Relaxed structures: TeSe2

One point defect at a time was put into a sheet of TeSe2: Se vacancy; Te vacancy. The perfect cell has 36 atoms. Its lattice was held, and the atoms relaxed.

A neutral Se vacancy in a sheet of TeSe2, 36-atom cell, relaxed in r2SCAN (doubtful: the cells may differ in a second way, such as a distortion that only some of them made, so their differences needn't come from the stated change):
35
Lattice="11.863 6.8491 0 -11.863 6.8491 0 0 0 16.3991" pbc="T T F"
Se 0.226 2.163 6.425
Se -1.977 6.072 6.417
Se 7.683 9.012 6.425
Se 4.024 2.494 6.533
Se -5.752 5.62 6.503
Se 1.797 5.62 6.503
Se 9.886 5.901 6.466
Se 3.885 9.343 6.533
Se 6.153 5.666 6.588
Se -4.127 9.098 6.58
Se 0.173 9.098 6.58
Se 1.756 12.515 6.588
Te -0.003 0.052 8.013
Te 7.912 6.901 8.013
Te -5.942 3.438 8.079
Te 1.988 3.438 8.079
Te -3.891 6.788 8.077
Te -0.063 6.788 8.077
Te -5.898 10.238 8.175
Te 1.944 10.238 8.175
Te -1.977 3.169 8.342
Te -7.869 6.871 8.468
Te 3.915 6.871 8.468
Te -1.977 10.281 8.473
Se -3.789 4.393 9.772
Se -0.165 4.393 9.772
Se -9.797 7.947 9.85
Se 5.843 7.947 9.85
Se -7.813 4.706 9.91
Se 3.859 4.706 9.91
Se -6.004 7.971 9.902
Se 2.05 7.971 9.902
Se -1.977 8.076 9.88
Se -3.854 11.395 9.897
Se -0.1 11.395 9.897

A neutral Se vacancy in a sheet of TeSe2, 36-atom cell, relaxed in PBEsol:
35
Lattice="11.7263 6.7702 0 -11.7263 6.7702 0 0 0 16.3991" pbc="T T F"
Se 0.083 2.165 6.464
Se -5.822 5.629 6.522
Se 1.913 5.629 6.522
Se 9.772 5.665 6.537
Se -1.954 5.875 6.456
Se 7.734 8.936 6.464
Se 3.994 2.321 6.561
Se 5.993 5.653 6.616
Se -3.954 9.07 6.599
Se 0.045 9.07 6.599
Se 3.824 9.091 6.561
Se 1.825 12.423 6.616
Te 0.004 0.046 8.146
Te -3.834 6.728 8.138
Te -0.075 6.728 8.138
Te 7.814 6.816 8.146
Te -1.954 3.089 8.178
Te -5.865 3.397 8.172
Te 1.956 3.397 8.172
Te -7.756 6.804 8.247
Te 3.847 6.804 8.247
Te -5.836 10.143 8.264
Te 1.928 10.143 8.264
Te -1.954 10.188 8.265
Se -3.803 4.395 9.753
Se -0.106 4.395 9.753
Se -9.74 7.896 9.822
Se -1.954 7.894 9.847
Se 5.831 7.896 9.822
Se 7.851 4.549 9.881
Se -7.729 4.572 9.865
Se 3.821 4.572 9.865
Se -5.893 7.879 9.867
Se 1.985 7.879 9.867
Se -0.033 11.319 9.881

A neutral Te vacancy in a sheet of TeSe2, 36-atom cell, relaxed in r2SCAN:
35
Lattice="11.863 6.8491 0 -11.863 6.8491 0 0 0 16.3991" pbc="T T F"
Se -3.894 2.248 6.535
Se 3.894 2.248 6.535
Se -5.826 5.678 6.54
Se 5.826 5.678 6.54
Se -2.005 5.814 6.54
Se 2.005 5.814 6.54
Se -4.033 9.055 6.54
Se 4.033 9.055 6.54
Se 0 9.201 6.535
Se 0 2.398 6.6
Se -9.786 5.65 6.6
Se 9.786 5.65 6.6
Te -1.916 3.318 8.2
Te 1.916 3.318 8.2
Te -5.931 3.425 8.2
Te 5.931 3.425 8.2
Te -8.032 6.849 8.2
Te -3.954 6.849 8.2
Te 0 6.849 8.2
Te 3.954 6.849 8.2
Te 8.032 6.849 8.2
Te -1.916 10.38 8.2
Te 1.916 10.38 8.2
Se -2.077 1.199 9.8
Se 2.077 1.199 9.8
Se 0 11.3 9.8
Se 0 4.497 9.864
Se -7.969 4.601 9.864
Se -4.033 4.643 9.859
Se 4.033 4.643 9.859
Se 7.969 4.601 9.864
Se -2.005 7.884 9.859
Se 2.005 7.884 9.859
Se -5.826 8.02 9.859
Se 5.826 8.02 9.859

A neutral Te vacancy in a sheet of TeSe2, 36-atom cell, relaxed in PBEsol:
35
Lattice="11.7263 6.7702 0 -11.7263 6.7702 0 0 0 16.3991" pbc="T T F"
Se -3.863 2.23 6.536
Se 3.863 2.23 6.536
Se -5.8 5.626 6.548
Se 5.8 5.626 6.548
Se -1.972 5.705 6.548
Se 1.972 5.705 6.548
Se -3.954 8.98 6.548
Se 3.954 8.98 6.548
Se 0 9.08 6.536
Se 0 2.329 6.59
Se -9.709 5.606 6.59
Se 9.709 5.606 6.59
Te -1.897 3.286 8.2
Te 1.897 3.286 8.2
Te -5.863 3.385 8.2
Te 5.863 3.385 8.2
Te -7.933 6.77 8.2
Te -3.909 6.77 8.2
Te 0 6.77 8.2
Te 3.909 6.77 8.2
Te 7.933 6.77 8.2
Te -1.897 10.255 8.2
Te 1.897 10.255 8.2
Se -2.017 1.165 9.809
Se 2.017 1.165 9.809
Se 0 11.211 9.809
Se -7.864 4.54 9.863
Se 0 4.46 9.863
Se 7.864 4.54 9.863
Se -3.954 4.56 9.851
Se 3.954 4.56 9.851
Se -1.972 7.836 9.851
Se 1.972 7.836 9.851
Se -5.8 7.915 9.851
Se 5.8 7.915 9.851
